Relaxed structures: Rb2MnF6

In Rb2MnF6, every Rb atom was replaced by Na, K or Cs. Each began in the structure of Rb2MnF6, and the atoms and the lattice relaxed within its symmetry.

Rb2MnF6 (Fm-3m), spin-polarized, relaxed in r2SCAN (VASP):
{"group": "Fm-3m", "cell": {"a": 8.453}, "sites": [["F", "24e", 0, 0, 0.2148], ["Mn", "4a", 0, 0, 0], ["Rb", "8c", 0.25, 0.25, 0.25]]}

Na2MnF6 (Fm-3m), spin-polarized, unstable to distortion according to a learned potential, relaxed in r2SCAN (VASP):
{"group": "Fm-3m", "cell": {"a": 7.577}, "sites": [["F", "24e", 0, 0, 0.238], ["Mn", "4a", 0, 0, 0], ["Na", "8c", 0.25, 0.25, 0.25]]}

K2MnF6 (Fm-3m), spin-polarized, relaxed in r2SCAN (VASP):
{"group": "Fm-3m", "cell": {"a": 8.098}, "sites": [["F", "24e", 0, 0, 0.2239], ["K", "8c", 0.25, 0.25, 0.25], ["Mn", "4a", 0, 0, 0]]}

Cs2MnF6 (Fm-3m), spin-polarized, relaxed in r2SCAN (VASP):
{"group": "Fm-3m", "cell": {"a": 8.929}, "sites": [["Cs", "8c", 0.25, 0.25, 0.25], ["F", "24e", 0, 0, 0.2037], ["Mn", "4a", 0, 0, 0]]}

K2MnF6 (Fm-3m), held on the lattice of Rb2MnF6, spin-polarized, relaxed in PBEsol (GPAW):
{"group": "Fm-3m", "cell": {"a": 8.464}, "sites": [["F", "24e", 0, 0, 0.2153], ["K", "8c", 0.25, 0.25, 0.25], ["Mn", "4a", 0, 0, 0]]}

K2MnF6 (Fm-3m), held on the lattice of Rb2MnF6, spin-polarized, relaxed in r2SCAN (VASP):
{"group": "Fm-3m", "cell": {"a": 8.453}, "sites": [["F", "24e", 0, 0, 0.2151], ["K", "8c", 0.25, 0.25, 0.25], ["Mn", "4a", 0, 0, 0]]}
